Crystal record: RbKPt2O4 (Amm2)

The starting structure is a calculated one from the Open Quantum Materials Database.

How was it computed?
r2SCAN: meta-GGA DFT (VASP), gave the structure
HSE06: hybrid DFT (VASP), at the r2SCAN geometry
PBEsol: plane-wave DFT (VASP), relaxed for itself
MACE-MPA-0: machine-learned potential, relaxed for itself

Computing times, on virtual CPUs of a shared AMD EPYC server
Method | k-points | One run
r2SCAN (VASP) | 6×8×8 | not given
r2SCAN (GPAW) | 6×8×8 | 8.6 min on 8 CPUs
PBEsol (VASP) | 6×8×8 | not given
r2SCAN+rVV10 (VASP) | 6×8×8 | not given
TM (VASP) | 6×8×8 | not given
HSE06 (VASP) | 6×8×8 | not given
MACE-MPA-0 | n/a | under 1 s on 1 CPU
One run is the wall time to compute the 8-atom cell from scratch, at fixed geometry with those k-points, plus any analysis of its bands, orbitals and charges, which differs between methods. HSE06 (VASP) takes its exact exchange from every second k-point along each axis.

HSE06 tends to make a metal's bands too wide and its moments too large, so a GGA is often nearer to measurement. The density of states is a broadened average over interpolated bands, and can be 20% or more from the value at the Fermi level itself.

Where are the atoms?
Orthorhombic, Amm2 (No. 38), with a = 6.070 Å, b = 4.642 Å, c = 11.782 Å
O 4c (0.246, 0, 0.5882), 4c (0.256, 0, 0.8016)
K 2b (1/2, 0, 0.3946)
Rb 2a (0, 0, 0.9968)
Pt 2a (0, 0, 0.6978), 2b (1/2, 0, 0.6923)

What is known of its stability?
At 0 K, PBEsol finds no imaginary vibration at the zone centre, though MACE-MPA-0 finds almost no stiffness against one strain.

What does the calculation predict?
Property | Method and value
Formation energy (eV/atom) | r2SCAN gives −1.057, PBEsol gives −0.990, MACE-MPA-0 gives −1.075
Volume per atom (Å³) | r2SCAN gives 20.75, PBEsol gives 20.78, MACE-MPA-0 gives 20.81
Bulk modulus (GPa) | PBEsol gives 32
Density of states at E_F (states/eV per atom) | r2SCAN gives 0.57, HSE06 gives 0.28, PBEsol gives 0.57
Shear modulus (GPa) | PBEsol gives 13
Debye temperature from elasticity (K) | PBEsol gives 183
Highest phonon at Γ (cm⁻¹) | PBEsol gives 630, MACE-MPA-0 gives 501

It has no band gap in r2SCAN, and the states at the Fermi level are mainly Pt d and O p. It has none in HSE06 either.